Relaxed structures: HfPt2O6

In HfPt2O6, every Hf atom was replaced by Ti or Zr. Each began in the structure of HfPt2O6, and the atoms and the lattice relaxed within its symmetry.

HfPt2O6 (P-31m), relaxed in PBEsol (VASP):
{"group": "P-31m", "cell": {"a": 5.189, "c": 4.333}, "sites": [["Hf", "1b", 0, 0, 0.5], ["O", "6k", 0, 0.3389, 0.2395], ["Pt", "2c", "1/3", "2/3", 0]]}

HfPt2O6 (P-31m), relaxed in AM05 (Quantum ESPRESSO):
{"group": "P-31m", "cell": {"a": 5.185, "c": 4.374}, "sites": [["Hf", "1b", 0, 0, 0.5], ["O", "6k", 0, 0.3397, 0.2383], ["Pt", "2c", "1/3", "2/3", 0]]}

HfPt2O6 (P-31m), relaxed in SCAN (VASP):
{"group": "P-31m", "cell": {"a": 5.169, "c": 4.359}, "sites": [["Hf", "1b", 0, 0, 0.5], ["O", "6k", 0, 0.3386, 0.2398], ["Pt", "2c", "1/3", "2/3", 0]]}

HfPt2O6 (P-31m), relaxed in BLYP (SIESTA):
{"group": "P-31m", "cell": {"a": 5.303, "c": 4.451}, "sites": [["Hf", "1b", 0, 0, 0.5], ["O", "6k", 0, 0.3388, 0.241], ["Pt", "2c", "1/3", "2/3", 0]]}

TiPt2O6 (P-31m), relaxed in PBEsol (VASP):
{"group": "P-31m", "cell": {"a": 5.126, "c": 4.137}, "sites": [["O", "6k", 0, 0.3317, 0.2499], ["Pt", "2c", "1/3", "2/3", 0], ["Ti", "1b", 0, 0, 0.5]]}

TiPt2O6 (P-31m), relaxed in SCAN (VASP):
{"group": "P-31m", "cell": {"a": 5.113, "c": 4.166}, "sites": [["O", "6k", 0, 0.332, 0.2495], ["Pt", "2c", "1/3", "2/3", 0], ["Ti", "1b", 0, 0, 0.5]]}

ZrPt2O6 (P-31m), relaxed in PBEsol (VASP) (doubtful: two programs disagree under PBEsol):
{"group": "P-31m", "cell": {"a": 5.204, "c": 4.375}, "sites": [["O", "6k", 0, 0.3405, 0.237], ["Pt", "2c", "1/3", "2/3", 0], ["Zr", "1b", 0, 0, 0.5]]}

ZrPt2O6 (P-31m), relaxed in AM05 (Quantum ESPRESSO):
{"group": "P-31m", "cell": {"a": 5.196, "c": 4.403}, "sites": [["O", "6k", 0, 0.3406, 0.2364], ["Pt", "2c", "1/3", "2/3", 0], ["Zr", "1b", 0, 0, 0.5]]}

ZrPt2O6 (P-31m), relaxed in SCAN (VASP):
{"group": "P-31m", "cell": {"a": 5.189, "c": 4.418}, "sites": [["O", "6k", 0, 0.341, 0.2365], ["Pt", "2c", "1/3", "2/3", 0], ["Zr", "1b", 0, 0, 0.5]]}

ZrPt2O6 (P-31m), relaxed in BLYP (SIESTA):
{"group": "P-31m", "cell": {"a": 5.316, "c": 4.48}, "sites": [["O", "6k", 0, 0.3401, 0.2387], ["Pt", "2c", "1/3", "2/3", 0], ["Zr", "1b", 0, 0, 0.5]]}

TiPt2O6 (P-31m), held on the lattice of HfPt2O6, relaxed in r2SCAN (VASP):
{"group": "P-31m", "cell": {"a": 5.192, "c": 4.378}, "sites": [["O", "6k", 0, 0.331, 0.2447], ["Pt", "2c", "1/3", "2/3", 0], ["Ti", "1b", 0, 0, 0.5]]}

TiPt2O6 (P-31m), held on the lattice of HfPt2O6, relaxed in PBEsol (VASP):
{"group": "P-31m", "cell": {"a": 5.189, "c": 4.333}, "sites": [["O", "6k", 0, 0.3317, 0.2441], ["Pt", "2c", "1/3", "2/3", 0], ["Ti", "1b", 0, 0, 0.5]]}

TiPt2O6 (P-31m), held on the lattice of HfPt2O6, relaxed in SCAN (VASP):
{"group": "P-31m", "cell": {"a": 5.169, "c": 4.359}, "sites": [["O", "6k", 0, 0.3321, 0.2442], ["Pt", "2c", "1/3", "2/3", 0], ["Ti", "1b", 0, 0, 0.5]]}
